Relaxed structures: Y5Pd4In

Films of Y5Pd4In with (101) faces were cut to different thicknesses. Each has the bulk's composition, and bare surfaces. Indices refer to the conventional cell of the ordered crystal (P4/mmm). The in-plane lattice was held at the bulk's, and all atoms relaxed.

Y5Pd4In (P4/mmm), relaxed in PBEsol:
{"group": "P4/mmm", "cell": {"a": 3.491, "c": 17.808}, "sites": [["In", "1d", 0.5, 0.5, 0.5], ["Pd", "2h", 0.5, 0.5, 0.0956], ["Pd", "2h", 0.5, 0.5, 0.289], ["Y", "1a", 0, 0, 0], ["Y", "2g", 0, 0, 0.1923], ["Y", "2g", 0, 0, 0.3833]]}

The (101) surface of Y5Pd4In (P4/mmm), 3.4 Å film, relaxed in PBEsol:
10
Lattice="18.1462 0 0 0 3.4914 0 0 0 15.7714" pbc="T T F"
Y 14.317 0 5.829
Y 10.743 0 6.949
Pd 12.781 1.746 7.345
Pd 15.38 1.746 7.708
Y 17.474 0 7.886
In 8.401 1.746 7.886
Pd 1.422 1.746 8.064
Pd 4.021 1.746 8.427
Y 6.06 0 8.823
Y 2.485 0 9.942

The (101) surface of Y5Pd4In (P4/mmm), 6.9 Å film, relaxed in PBEsol:
20
Lattice="18.1462 0 0 0 3.4914 0 0 0 19.1976" pbc="T T F"
Y 10.532 0 6.545
Pd 1.293 1.746 7.018
In 8.013 1.746 7.224
Y 13.963 0 7.353
Pd 5.144 1.746 7.618
Y 17.509 0 8.003
Pd 11.931 1.746 8.428
Y 2.935 0 8.533
Pd 15.272 1.746 9.222
Y 6.295 0 9.387
Y 9.836 0 9.811
Pd 0.858 1.746 9.975
Y 13.195 0 10.665
Pd 4.199 1.746 10.769
Y 16.768 0 11.194
Pd 10.987 1.746 11.579
Y 2.168 0 11.844
In 8.117 1.746 11.973
Pd 14.837 1.746 12.179
Y 5.598 0 12.653

The (101) surface of Y5Pd4In (P4/mmm), 6.9 Å film, relaxed in r2SCAN:
20
Lattice="18.339 0 0 0 3.5291 0 0 0 19.1976" pbc="T T F"
Y 10.625 0 6.498
Pd 1.35 1.765 6.998
In 8.107 1.765 7.213
Y 14.122 0 7.294
Pd 5.187 1.765 7.581
Y 17.731 0 7.989
Pd 12.067 1.765 8.357
Y 2.965 0 8.569
Pd 15.459 1.765 9.172
Y 6.349 0 9.366
Y 9.953 0 9.832
Pd 0.843 1.765 10.026
Y 13.337 0 10.629
Pd 4.235 1.765 10.84
Y 16.91 0 11.209
Pd 11.115 1.765 11.616
Y 2.18 0 11.904
In 8.195 1.765 11.985
Pd 14.952 1.765 12.2
Y 5.677 0 12.699

The (101) surface of Y5Pd4In (P4/mmm), 10.3 Å film, relaxed in PBEsol:
30
Lattice="18.1462 0 0 0 3.4914 0 0 0 22.6239" pbc="T T F"
Y 10.683 0 6.561
Pd 1.499 1.746 6.991
Y 14.107 0 7.289
Pd 4.618 1.746 7.556
In 8.313 1.746 7.58
Y 17.597 0 7.883
Pd 12.08 1.746 8.363
Y 2.761 0 8.77
Y 6.161 0 9.112
Pd 15.483 1.746 9.104
Y 10.098 0 9.925
Pd 0.609 1.746 9.983
Y 13.436 0 10.572
Pd 4.294 1.746 10.685
Y 16.802 0 11.312
In 7.729 1.746 11.312
Pd 11.165 1.746 11.938
Y 2.023 0 12.052
Pd 14.849 1.746 12.64
Y 5.361 0 12.699
Y 9.298 0 13.512
Pd 18.122 1.746 13.52
Y 12.697 0 13.854
Pd 3.379 1.746 14.261
Y 16.008 0 14.74
In 7.146 1.746 15.044
Pd 10.841 1.746 15.068
Y 1.352 0 15.335
Pd 13.959 1.746 15.632
Y 4.776 0 16.062

The (101) surface of Y5Pd4In (P4/mmm), 10.3 Å film, relaxed in r2SCAN:
30
Lattice="18.339 0 0 0 3.5291 0 0 0 22.6239" pbc="T T F"
Y 10.781 0 6.521
Pd 1.492 1.765 6.911
Y 14.254 0 7.244
Pd 4.649 1.765 7.508
In 8.442 1.765 7.609
Y 17.779 0 7.842
Pd 12.206 1.765 8.306
Y 2.769 0 8.715
Pd 15.659 1.765 9.05
Y 6.216 0 9.075
Y 10.241 0 9.954
Pd 0.621 1.765 9.969
Y 13.601 0 10.569
Pd 4.299 1.765 10.639
Y 16.981 0 11.312
In 7.811 1.765 11.312
Pd 11.323 1.765 11.985
Y 2.022 0 12.055
Y 5.382 0 12.67
Pd 15.002 1.765 12.655
Y 9.407 0 13.549
Pd 18.303 1.765 13.574
Y 12.853 0 13.909
Pd 3.417 1.765 14.318
Y 16.183 0 14.781
In 7.181 1.765 15.014
Pd 10.974 1.765 15.116
Y 1.369 0 15.38
Pd 14.131 1.765 15.713
Y 4.842 0 16.103

The (101) surface of Y5Pd4In (P4/mmm), 13.7 Å film, relaxed in PBEsol:
40
Lattice="18.1462 0 0 0 3.4914 0 0 0 26.0501" pbc="T T F"
Y 10.495 0 6.627
Pd 1.185 1.746 6.818
In 7.984 1.746 7.299
Y 13.919 0 7.423
Pd 5.02 1.746 7.549
Y 17.462 0 7.937
Y 2.784 0 8.393
Pd 11.904 1.746 8.516
Pd 15.336 1.746 9.199
Y 6.17 0 9.3
Y 9.911 0 9.892
Pd 0.764 1.746 9.864
Pd 3.95 1.746 10.467
Y 13.339 0 10.75
Y 16.778 0 11.272
In 7.755 1.746 11.541
Pd 11.215 1.746 11.833
Y 1.984 0 11.908
Y 5.222 0 12.56
Pd 14.868 1.746 12.715
Pd 18.065 1.746 13.335
Y 9.564 0 13.49
Y 12.803 0 14.142
Pd 3.572 1.746 14.218
In 7.032 1.746 14.509
Y 16.155 0 14.779
Y 1.448 0 15.301
Pd 10.837 1.746 15.583
Y 4.875 0 16.158
Pd 14.022 1.746 16.186
Y 8.616 0 16.751
Pd 17.597 1.746 16.851
Pd 2.882 1.746 17.534
Y 12.002 0 17.658
Y 15.471 0 18.113
Pd 9.767 1.746 18.501
Y 0.868 0 18.627
In 6.803 1.746 18.751
Pd 13.602 1.746 19.232
Y 4.291 0 19.423

The (101) surface of Y5Pd4In (P4/mmm), 13.7 Å film, relaxed in r2SCAN:
40
Lattice="18.339 0 0 0 3.5291 0 0 0 26.0501" pbc="T T F"
Y 10.594 0 6.548
Pd 1.224 1.765 6.746
In 8.09 1.765 7.255
Y 14.067 0 7.371
Pd 5.055 1.765 7.497
Y 17.663 0 7.869
Y 2.811 0 8.365
Pd 12.018 1.765 8.445
Pd 15.527 1.765 9.124
Y 6.237 0 9.246
Pd 0.751 1.765 9.831
Y 10.04 0 9.88
Pd 4.001 1.765 10.453
Y 13.495 0 10.723
Y 16.95 0 11.251
In 7.824 1.765 11.53
Pd 11.377 1.765 11.842
Y 1.991 0 11.89
Y 5.269 0 12.56
Pd 15.023 1.765 12.704
Pd 18.26 1.765 13.346
Y 9.675 0 13.49
Y 12.953 0 14.16
Pd 3.567 1.765 14.208
In 7.12 1.765 14.52
Y 16.332 0 14.799
Y 1.448 0 15.327
Pd 10.943 1.765 15.597
Y 4.903 0 16.17
Pd 14.193 1.765 16.219
Y 8.707 0 16.804
Pd 17.756 1.765 16.926
Pd 2.926 1.765 17.605
Y 12.133 0 17.685
Y 15.62 0 18.181
Pd 9.889 1.765 18.553
Y 0.876 0 18.679
In 6.853 1.765 18.795
Pd 13.719 1.765 19.304
Y 4.35 0 19.502
